Relaxed structures: Ba3CaF4Cl4

One point defect at a time was put into Ba3CaF4Cl4: Cl vacancy (13-fold site); Ba vacancy (site 1 of 2). The perfect cell has 24 atoms. Its lattice was held, and the atoms relaxed.

Ba3CaF4Cl4 (I4mm), relaxed in r2SCAN (our DFT code):
{"group": "I4mm", "cell": {"a": 6.089, "c": 14.351}, "sites": [["Ba", "2a", 0, 0, 0.8559], ["Ba", "4b", 0, 0.5, 0.147], ["Ca", "2a", 0, 0, 0.3318], ["Cl", "2a", 0, 0, 0.0748], ["Cl", "2a", 0, 0, 0.5744], ["Cl", "4b", 0, 0.5, 0.4245], ["F", "8c", 0.2351, 0.2351, 0.255]]}

Ba3CaF4Cl4 (I4mm), relaxed in r2SCAN+D4 (our DFT code):
{"group": "I4mm", "cell": {"a": 6.071, "c": 14.285}, "sites": [["Ba", "2a", 0, 0, 0.856], ["Ba", "4b", 0, 0.5, 0.1469], ["Ca", "2a", 0, 0, 0.333], ["Cl", "2a", 0, 0, 0.0747], ["Cl", "2a", 0, 0, 0.5729], ["Cl", "4b", 0, 0.5, 0.4244], ["F", "8c", 0.2352, 0.2352, 0.2552]]}

Ba3CaF4Cl4 (I4mm), relaxed in WC (SIESTA):
{"group": "I4mm", "cell": {"a": 5.994, "c": 14.043}, "sites": [["Ba", "2a", 0, 0, 0.8568], ["Ba", "4b", 0, 0.5, 0.1468], ["Ca", "2a", 0, 0, 0.3376], ["Cl", "2a", 0, 0, 0.0745], ["Cl", "2a", 0, 0, 0.5663], ["Cl", "4b", 0, 0.5, 0.4249], ["F", "8c", 0.2362, 0.2362, 0.2554]]}

A neutral Cl vacancy (13-fold site) in Ba3CaF4Cl4 (I4mm), 24-atom cell, spin-polarized, relaxed in r2SCAN (our DFT code):
23
Lattice="0 4.3055 7.1754 0 -4.3055 7.1754 8.611 0 0" pbc="T T T"
F 4.404 0 0.015
F 8.513 0 0.015
Ca 6.458 0 1.156
Ba 2.153 0 1.529
Cl 2.153 0 4.684
Ba 4.319 -2.135 5.698
Ba 8.597 -2.135 5.698
Ba 4.319 2.135 5.698
Ba 8.597 2.135 5.698
F 6.458 -2.289 7.223
F 6.458 2.289 7.223
F 2.153 -2.027 7.284
F 0.151 0 7.317
F 4.154 0 7.317
F 2.153 2.027 7.284
Ca 2.153 0 8.377
Ba 6.458 0 8.688
Cl 4.437 -2.294 9.703
Cl 8.479 -2.294 9.703
Cl 4.437 2.294 9.703
Cl 8.479 2.294 9.703
Cl 2.153 0 11.628
Cl 6.458 0 11.828

A neutral Cl vacancy (13-fold site) in Ba3CaF4Cl4 (I4mm), 24-atom cell, spin-polarized, relaxed in PBE (our DFT code):
23
Lattice="0 4.3309 7.3018 0 -4.3309 7.3018 8.6618 0 0" pbc="T T T"
Ca 6.496 0 1.175
Ba 2.165 0 1.59
Cl 2.165 0 4.781
Ba 4.347 -2.156 5.792
Ba 8.646 -2.156 5.792
Ba 4.347 2.156 5.792
Ba 8.646 2.156 5.792
F 6.496 -2.3 7.333
F 6.496 2.3 7.333
F 2.165 -2.052 7.424
F 2.165 2.052 7.424
F 0.141 0 7.454
F 4.19 0 7.454
Ca 2.165 0 8.478
Ba 6.496 0 8.851
Cl 4.514 -2.361 9.91
Cl 8.479 -2.361 9.91
Cl 4.514 2.361 9.91
Cl 8.479 2.361 9.91
Cl 2.165 0 11.757
Cl 6.496 0 12.017
F 4.409 0 14.601
F 8.584 0 14.601

A neutral Cl vacancy (13-fold site) in Ba3CaF4Cl4 (I4mm), 24-atom cell, spin-polarized, relaxed in r2SCAN+D4 (our DFT code):
23
Lattice="0 4.2931 7.1424 0 -4.2931 7.1424 8.5863 0 0" pbc="T T T"
F 4.389 0 0.013
F 8.49 0 0.013
Ca 6.44 0 1.163
Ba 2.147 0 1.521
Cl 2.147 0 4.66
Ba 4.308 -2.127 5.67
Ba 8.572 -2.127 5.67
Ba 4.308 2.127 5.67
Ba 8.572 2.127 5.67
F 6.44 -2.282 7.191
F 6.44 2.282 7.191
F 2.147 -2.021 7.253
F 0.151 0 7.288
F 4.142 0 7.288
F 2.147 2.021 7.253
Ca 2.147 0 8.356
Ba 6.44 0 8.648
Cl 4.428 -2.291 9.658
Cl 8.452 -2.291 9.658
Cl 4.428 2.291 9.658
Cl 8.452 2.291 9.658
Cl 2.147 0 11.552
Cl 6.44 0 11.772

A neutral Ba vacancy (site 1 of 2) in Ba3CaF4Cl4 (I4mm), 24-atom cell, relaxed in r2SCAN (our DFT code):
23
Lattice="0 4.3055 7.1754 0 -4.3055 7.1754 8.611 0 0" pbc="T T T"
F 8.523 0.117 0.197
Ca 6.456 -0.338 0.783
Ba 2.058 -0.182 1.615
Cl 5.277 -0.804 3.326
Cl 7.387 1.132 3.438
Cl 1.994 -0.201 4.781
Ba 8.49 -2.316 5.626
Ba 4.059 2.019 5.587
Ba 4.152 -2.317 5.823
F 1.999 -2.299 7.228
F 4.16 -0.135 7.154
F 6.054 1.937 7.23
F 4.235 4.11 7.239
F 6.349 -2.388 7.251
F 8.576 -0.515 7.534
F 2.435 1.885 7.641
Ca 2.05 -0.205 8.216
Ba 6.362 -0.129 8.72
Cl 3.93 -2.011 9.578
Cl 8.364 2.108 9.6
Cl 0.304 -1.739 10.746
Cl 2.192 0.241 11.304
Cl 6.195 -0.064 11.903

A neutral Ba vacancy (site 1 of 2) in Ba3CaF4Cl4 (I4mm), 24-atom cell, relaxed in PBE (our DFT code):
23
Lattice="0 4.3309 7.3018 0 -4.3309 7.3018 8.6618 0 0" pbc="T T T"
F 8.565 0.116 0.217
Ca 6.486 -0.328 0.815
Ba 2.068 -0.181 1.631
Cl 5.313 -0.766 3.377
Cl 7.383 1.118 3.517
Cl 2.033 -0.228 4.817
Ba 8.561 -2.349 5.733
Ba 4.08 2.041 5.7
Ba 4.182 -2.334 5.885
F 4.203 -0.152 7.244
F 6.382 -2.393 7.348
F 2.04 -2.321 7.339
F 6.09 1.965 7.372
F 4.259 4.151 7.356
F 8.65 -0.519 7.662
F 2.466 1.887 7.802
Ca 2.087 -0.226 8.349
Ba 6.422 -0.13 8.846
Cl 3.924 -1.971 9.775
Cl 8.419 2.116 9.804
Cl 0.278 -1.766 10.973
Cl 2.165 0.193 11.591
Cl 6.202 -0.032 12.056

A neutral Ba vacancy (site 1 of 2) in Ba3CaF4Cl4 (I4mm), 24-atom cell, relaxed in r2SCAN+D4 (our DFT code):
23
Lattice="0 4.2931 7.1424 0 -4.2931 7.1424 8.5863 0 0" pbc="T T T"
F 8.504 0.107 0.18
Ca 6.444 -0.344 0.78
Ba 2.048 -0.182 1.611
Cl 5.271 -0.805 3.324
Cl 7.376 1.131 3.429
Cl 1.984 -0.197 4.762
Ba 8.457 -2.303 5.593
Ba 4.049 2.01 5.555
Ba 4.138 -2.311 5.806
F 4.144 -0.13 7.13
F 6.332 -2.385 7.227
F 1.984 -2.291 7.199
F 6.046 1.924 7.187
F 4.224 4.091 7.212
F 8.542 -0.505 7.492
F 2.417 1.883 7.596
Ca 2.034 -0.199 8.185
Ba 6.338 -0.131 8.687
Cl 3.922 -2.017 9.532
Cl 8.338 2.101 9.549
Cl 0.314 -1.724 10.699
Cl 2.196 0.255 11.231
Cl 6.178 -0.067 11.853

A neutral Ba vacancy (site 1 of 2) in Ba3CaF4Cl4 (I4mm), 24-atom cell, relaxed in WC (SIESTA):
23
Lattice="0 4.2381 7.0217 0 -4.2381 7.0217 8.4763 0 0" pbc="T T T"
F 8.383 0.047 0.103
Ca 6.37 -0.369 0.81
Ba 1.96 -0.186 1.569
Cl 7.354 1.148 3.399
Cl 5.385 -0.655 3.514
Cl 1.991 -0.24 4.647
Ba 8.317 -2.282 5.459
Ba 4.007 1.953 5.451
Ba 4.077 -2.299 5.77
F 6.261 -2.388 7.121
F 1.902 -2.272 7.074
F 4.054 -0.126 7.057
F 5.942 1.867 7.109
F 4.158 3.999 7.13
F 8.371 -0.474 7.277
F 2.313 1.879 7.386
Ca 1.931 -0.173 8.03
Ba 6.239 -0.188 8.561
Cl 3.862 -2.059 9.355
Cl 8.199 2.049 9.373
Cl 0.442 -1.575 10.499
Cl 2.262 0.361 10.912
Cl 6.073 -0.08 11.649
